Relaxed structures: Ge2Sb2S5

In Ge2Sb2S5, a fraction x of the Sb atoms was replaced by Bi. Every composition used one cell of 9 atoms with 2 of these sites, and the atoms and the lattice relaxed.

Ge2BiSbS5 (Cm), unstable to distortion according to a learned potential, relaxed in r2SCAN (VASP):
{"group": "Cm", "cell": {"a": 12.39, "b": 5.517, "c": 8.692, "beta": 130.98}, "sites": [["Bi", "2a", 0.18, 0.5, 0.778], ["Ge", "2a", 0.0629, 0, 0.3373], ["Ge", "2a", 0.4849, 0, 0.9673], ["S", "2a", 0.0084, 0, 0.0228], ["S", "2a", 0.0762, 0.5, 0.38], ["S", "2a", 0.2399, 0, 0.8542], ["S", "2a", 0.3131, 0.5, 0.2026], ["S", "2a", 0.4193, 0, 0.6376], ["Sb", "2a", 0.3154, 0, 0.2201]]}

Ge2BiSbS5 (Cm), unstable to distortion according to a learned potential, relaxed in PBEsol (GPAW):
{"group": "Cm", "cell": {"a": 12.216, "b": 5.446, "c": 8.612, "beta": 133.57}, "sites": [["Bi", "2a", 0.3169, 0, 0.2148], ["Ge", "2a", 0.0134, 0.5, 0.0223], ["Ge", "2a", 0.4135, 0.5, 0.6318], ["S", "2a", 0.1013, 0.5, 0.3918], ["S", "2a", 0.189, 0, 0.7917], ["S", "2a", 0.2744, 0.5, 0.1741], ["S", "2a", 0.4125, 0, 0.618], ["S", "2a", 0.4906, 0.5, 0.978], ["Sb", "2a", 0.1884, 0.5, 0.7775]]}

Ge2BiSbS5 (Cm), unstable to distortion according to a learned potential, relaxed in LDA (CP2K):
{"group": "Cm", "cell": {"a": 12.095, "b": 5.427, "c": 8.544, "beta": 133.22}, "sites": [["Bi", "2a", 0.3194, 0, 0.2182], ["Ge", "2a", 0.0143, 0.5, 0.028], ["Ge", "2a", 0.4165, 0.5, 0.6361], ["S", "2a", 0.1008, 0.5, 0.3846], ["S", "2a", 0.188, 0, 0.7886], ["S", "2a", 0.2733, 0.5, 0.172], ["S", "2a", 0.4092, 0, 0.614], ["S", "2a", 0.4895, 0.5, 0.9759], ["Sb", "2a", 0.1889, 0.5, 0.7825]]}

Ge2Bi2S5 (Cm), unstable to distortion according to a learned potential, relaxed in PBEsol (GPAW):
{"group": "Cm", "cell": {"a": 12.361, "b": 5.497, "c": 8.694, "beta": 133.24}, "sites": [["Bi", "2a", 0.1806, 0.5, 0.7764], ["Bi", "2a", 0.3058, 0, 0.2215], ["Ge", "2a", 0.0793, 0, 0.3622], ["Ge", "2a", 0.4847, 0, 0.9785], ["S", "2a", 0.0063, 0, 0.0219], ["S", "2a", 0.0908, 0.5, 0.3851], ["S", "2a", 0.229, 0, 0.8257], ["S", "2a", 0.3148, 0.5, 0.205], ["S", "2a", 0.4087, 0, 0.6237]]}

Ge2Bi2S5 (Cm), unstable to distortion according to a learned potential, relaxed in LDA (CP2K):
{"group": "Cm", "cell": {"a": 12.23, "b": 5.477, "c": 8.621, "beta": 133.05}, "sites": [["Bi", "2a", 0.1794, 0.5, 0.7759], ["Bi", "2a", 0.3062, 0, 0.2178], ["Ge", "2a", 0.0784, 0, 0.3607], ["Ge", "2a", 0.483, 0, 0.9721], ["S", "2a", 0.0072, 0, 0.0239], ["S", "2a", 0.0943, 0.5, 0.3895], ["S", "2a", 0.2287, 0, 0.8244], ["S", "2a", 0.316, 0.5, 0.2101], ["S", "2a", 0.4069, 0, 0.6256]]}
